Relaxed structures: In5Al2As7

In In5Al2As7, one In atom in 10 (site 3 of 3) was replaced by Ti or Cd. All runs used one cell of 28 atoms, in which the atoms and the lattice relaxed.

In5Al2As7 (I-4m2), relaxed in r2SCAN:
{"group": "I-4m2", "cell": {"a": 4.229, "c": 41.87}, "sites": [["Al", "4f", 0, 0.5, 0.6809], ["As", "2a", 0, 0, 0], ["As", "4e", 0, 0, 0.1493], ["As", "4e", 0, 0, 0.2876], ["As", "4e", 0, 0, 0.4255], ["In", "2c", 0, 0.5, 0.25], ["In", "4f", 0, 0.5, 0.1117], ["In", "4f", 0, 0.5, 0.5373]]}

In5Al2As7 (I-4m2), relaxed in PBEsol:
{"group": "I-4m2", "cell": {"a": 4.221, "c": 41.657}, "sites": [["Al", "4f", 0, 0.5, 0.6809], ["As", "2a", 0, 0, 0], ["As", "4e", 0, 0, 0.1492], ["As", "4e", 0, 0, 0.2875], ["As", "4e", 0, 0, 0.4256], ["In", "2c", 0, 0.5, 0.25], ["In", "4f", 0, 0.5, 0.1116], ["In", "4f", 0, 0.5, 0.5372]]}

In5Al2As7 (I-4m2), relaxed in HISS:
{"group": "I-4m2", "cell": {"a": 4.201, "c": 41.65}, "sites": [["Al", "4f", 0, 0.5, 0.6807], ["As", "2a", 0, 0, 0], ["As", "4e", 0, 0, 0.1489], ["As", "4e", 0, 0, 0.2875], ["As", "4e", 0, 0, 0.4257], ["In", "2c", 0, 0.5, 0.25], ["In", "4f", 0, 0.5, 0.1114], ["In", "4f", 0, 0.5, 0.5372]]}

Ti substituting for In (site 3 of 3) in In5Al2As7 (I-4m2), 1 in 10, spin-polarized, relaxed in r2SCAN:
{"group": "C222", "cell": {"a": 5.948, "b": 42.023, "c": 5.948}, "sites": [["Al", "4g", 0, 0.0687, 0], ["Al", "4h", 0, 0.4313, 0.5], ["As", "4k", 0.25, 0.25, 0.7503], ["As", "8l", 0.2409, 0.0366, 0.2591], ["As", "8l", 0.2492, 0.3996, 0.7509], ["As", "8l", 0.2496, 0.1754, 0.2506], ["In", "2b", 0, 0.5, 0], ["In", "4g", 0, 0.2127, 0], ["In", "4g", 0, 0.3617, 0], ["In", "4h", 0, 0.1379, 0.5], ["In", "4h", 0, 0.2873, 0.5], ["Ti", "2d", 0, 0, 0.5]]}

Ti substituting for In (site 3 of 3) in In5Al2As7 (I-4m2), 1 in 10, spin-polarized, relaxed in PBEsol:
{"group": "C222", "cell": {"a": 5.941, "b": 41.803, "c": 5.941}, "sites": [["Al", "4g", 0, 0.0684, 0], ["Al", "4h", 0, 0.4316, 0.5], ["As", "4k", 0.25, 0.25, 0.7506], ["As", "8l", 0.2377, 0.0358, 0.2623], ["As", "8l", 0.2483, 0.3998, 0.7518], ["As", "8l", 0.2491, 0.1752, 0.2513], ["In", "2b", 0, 0.5, 0], ["In", "4g", 0, 0.2126, 0], ["In", "4g", 0, 0.3616, 0], ["In", "4h", 0, 0.1377, 0.5], ["In", "4h", 0, 0.2873, 0.5], ["Ti", "2d", 0, 0, 0.5]]}

Ti substituting for In (site 3 of 3) in In5Al2As7 (I-4m2), 1 in 10, spin-polarized, relaxed in HISS:
{"group": "C222", "cell": {"a": 5.913, "b": 41.915, "c": 5.913}, "sites": [["Al", "4g", 0, 0.0694, 0], ["Al", "4h", 0, 0.4306, 0.5], ["As", "4k", 0.25, 0.25, 0.75], ["As", "8l", 0.2454, 0.0375, 0.2546], ["As", "8l", 0.25, 0.3242, 0.2499], ["As", "8l", 0.25, 0.1013, 0.75], ["In", "2b", 0, 0.5, 0], ["In", "4g", 0, 0.2129, 0], ["In", "4g", 0, 0.3613, 0], ["In", "4h", 0, 0.1388, 0.5], ["In", "4h", 0, 0.2871, 0.5], ["Ti", "2d", 0, 0, 0.5]]}

Cd substituting for In (site 3 of 3) in In5Al2As7 (I-4m2), 1 in 10, spin-polarized, relaxed in r2SCAN:
{"group": "C222", "cell": {"a": 5.945, "b": 42.335, "c": 5.945}, "sites": [["Al", "4g", 0, 0.0693, 0], ["Al", "4h", 0, 0.4307, 0.5], ["As", "4k", 0.25, 0.25, 0.7497], ["As", "8l", 0.2486, 0.1013, 0.7486], ["As", "8l", 0.2493, 0.3242, 0.2491], ["As", "8l", 0.25, 0.0381, 0.25], ["Cd", "2d", 0, 0, 0.5], ["In", "2b", 0, 0.5, 0], ["In", "4g", 0, 0.2128, 0], ["In", "4g", 0, 0.3618, 0], ["In", "4h", 0, 0.1388, 0.5], ["In", "4h", 0, 0.2872, 0.5]]}

Cd substituting for In (site 3 of 3) in In5Al2As7 (I-4m2), 1 in 10, spin-polarized, relaxed in PBEsol:
{"group": "C222", "cell": {"a": 5.932, "b": 42.121, "c": 5.932}, "sites": [["Al", "4g", 0, 0.0692, 0], ["Al", "4h", 0, 0.4308, 0.5], ["As", "4k", 0.25, 0.25, 0.7496], ["As", "8l", 0.2487, 0.1013, 0.7487], ["As", "8l", 0.249, 0.0378, 0.251], ["As", "8l", 0.2493, 0.3242, 0.2491], ["Cd", "2d", 0, 0, 0.5], ["In", "2b", 0, 0.5, 0], ["In", "4g", 0, 0.2129, 0], ["In", "4g", 0, 0.3618, 0], ["In", "4h", 0, 0.1388, 0.5], ["In", "4h", 0, 0.2872, 0.5]]}
